Computed properties of ZrTaSe4 (C2/m)

The starting structure is a calculated one from the Alexandria database (agm005741468).

Method
r2SCAN+rVV10: meta-GGA DFT (VASP), gave the structure
rev-vdW-DF2: plane-wave DFT (VASP), relaxed for itself

Computing times, on virtual CPUs of a shared Intel Xeon server
Method | k-points | One run
r2SCAN+rVV10 (VASP) | 11×7×11 | 3.5 min on 6 CPUs
rev-vdW-DF2 (VASP) | 11×7×11 | 3.3 min on 2 CPUs
rMGGAC (VASP) | 11×7×11 | 3.1 min on 12 CPUs
One run is the wall time to compute the 6-atom cell from scratch, at fixed geometry with those k-points, plus any analysis of its bands, orbitals and charges, which differs between methods.

The density of states is a broadened average over interpolated bands, and can be 20% or more from the value at the Fermi level itself.

Structure
The crystal is monoclinic (C2/m). Its primitive cell in fractional coordinates:
a, b, c = 3.622, 6.308, 7.244 Å; α, β, γ = 116.13°, 104.48°, 90°
Se 0.1281 0.4713 0.2562
Se 0.8719 0.5287 0.7438
Se 0.3703 0.0461 0.7406
Se 0.6297 0.9539 0.2594
Zr 0 0 0
Ta 0.5 0.5 0

Properties
Formation energy (eV/atom): r2SCAN+rVV10 gives −1.213, rev-vdW-DF2 gives −1.062
Volume per atom (Å³): r2SCAN+rVV10 gives 23.78, rev-vdW-DF2 gives 23.27
Density of states at E_F (states/eV per atom): r2SCAN+rVV10 gives 0.36, rev-vdW-DF2 gives 0.38

It has no band gap in r2SCAN+rVV10, and the states at the Fermi level are mainly Ta d, Zr d and Se p.